Monoclinic RbH2PO3S from first principles

This crystal was modelled from KH2PO3S (Cm) by replacing K by Rb.

Method
Structure relaxed by HSE06 in the program VASP. Relaxed separately: r2SCAN (VASP) and the machine-learned potential MACE-MPA-0.

Computing times, on virtual CPUs of a shared Intel Xeon server
Method | k-points | One run
HSE06 (VASP) | 4×4×3 | 9.7 min on 2 CPUs
r2SCAN (VASP) | 6×6×5 | 2.6 min on 1 CPU
TPSS (VASP) | 6×6×5 | 3.4 min on 1 CPU
MS0 (VASP) | 6×6×5 | 2.5 min on 1 CPU
r2SCAN50 (VASP) | 3×3×3 | 1.8 min on 2 CPUs
MACE-MPA-0 | n/a | under 1 s on 1 CPU
One run is the wall time to compute the 8-atom cell from scratch, at fixed geometry with those k-points, plus any analysis of its bands, orbitals and charges, which differs between methods. Semilocal runs correct the energies, forces and stresses of HSE06 (VASP) for a coarse k-mesh, and a single run's time leaves them out.

The formation energy's elemental references include orthorhombic P and the S8 molecule. The HSE06 k-mesh is coarse, which can put its gap about 0.05 eV off.

Structure
The crystal is monoclinic (Cm). Its primitive cell in extended XYZ format, in Å:
8
Lattice="3.3436 -3.1985 0.0422 3.3436 3.1985 0.0422 -1.9 0 5.8702" pbc="T T T"
H 1.4 -1.948 2.501
H 1.4 1.948 2.501
O 3.942 0 2.978
O 1.973 -1.23 2.075
O 1.973 1.23 2.075
P 2.421 0 2.956
S 1.566 0 4.728
Rb -1.856 0 5.837

Rb has 5 O at 3.07 to 3.19 Å; P has 3 O at 1.52 to 1.58 and 1 S at 1.97 Å.

Stability
At 0 K, PBEsol in the program Quantum ESPRESSO finds no imaginary vibration at the zone centre.

Properties
Property | Method and value
Band gap (eV) | HSE06 gives 5.88, r2SCAN gives 5.27
Formation energy (eV/atom) | HSE06 gives −1.617, r2SCAN gives −1.664, MACE-MPA-0 gives −1.647
Volume per atom (Å³) | HSE06 gives 15.76, r2SCAN gives 15.21, MACE-MPA-0 gives 16.22
Bulk modulus (GPa) | MACE-MPA-0 gives 23
Harmonic-mean electron mass (m_e) | r2SCAN gives 0.438
Shear modulus (GPa) | MACE-MPA-0 gives 11

In HSE06 the gap is nearly direct. r2SCAN50 typically makes a semiconductor's gap 2.2 eV too wide. The hybrid r2SCAN50 in the program VASP disagrees on the band gap, giving 8.65 eV.